RuFe3N (C2)

The starting structure is that of Fe4N (P-43m), with 1/4 of the Fe replaced by Ru in one ordered arrangement.

The geometry is from PBE (420 eV cutoff) under symmetry constraints. Single-point runs followed with the hybrid HSE06 and r2SCAN+rVV10. Values from the machine-learned potential PET-OMat-S follow a separate relaxation.

Computing times, on virtual CPUs of a shared Intel Xeon (Granite Rapids) server
Method | k-points | One run
PBE | 6×6×8 | 74 s on 12 CPUs
r2SCAN+rVV10 | 6×6×8 | 3.2 min on 4 CPUs
HSE06 | 4×4×4 | 4.3 min on 6 CPUs
PET-OMat-S | n/a | under 1 s on 1 CPU
One run is the wall time to compute the 10-atom cell from scratch, at fixed geometry with those k-points, plus any analysis of its bands, orbitals and charges, which differs between methods.

A machine-learned potential finds that this structure, once disturbed, distorts and gains at least 31 meV per atom. The density of states is a broadened average over interpolated bands, and can be 20% or more from the value at the Fermi level itself. Bulk RuFe3N was computed with parallel spins. At its relaxed geometry under PBE, the lower of two antiparallel starts ends about 170 meV per magnetic atom higher, and no other order was tried.

The crystal is monoclinic (C2). Its primitive cell in extended XYZ format, in Å:
10
Lattice="3.5598 -3.682 0.1069 3.5598 3.682 0.1069 0.0982 0 4.3455" pbc="T T T"
N 3.56 -3.648 0.107
N 3.56 0.561 0.107
Fe 5.153 0.659 1.16
Fe 2.957 -2.493 3.255
Fe 2.657 -0.659 1.306
Fe 4.561 -0.659 3.253
Fe 4.261 -2.493 1.305
Fe 2.065 0.659 3.4
Ru 4.282 2.195 3.312
Ru 2.936 2.195 1.247

Formation energy (eV/atom): PBE gives 0.216, PET-OMat-S gives 0.199
Spin moment per atom (μB): PBE gives 1.33, HSE06 gives 1.80, r2SCAN+rVV10 gives 1.59
Volume per atom (Å³): PBE gives 11.38, PET-OMat-S gives 11.38
Density of states at E_F (states/eV per atom): PBE gives 0.89, r2SCAN+rVV10 gives 0.72

It has no band gap in PBE, and the states at the Fermi level are mainly Fe d and Ru d.

At 0 K, PET-OMat-S finds it unstable, with imaginary vibration at the zone centre (down to 126i cm⁻¹). In PBE it is unstable against its elements.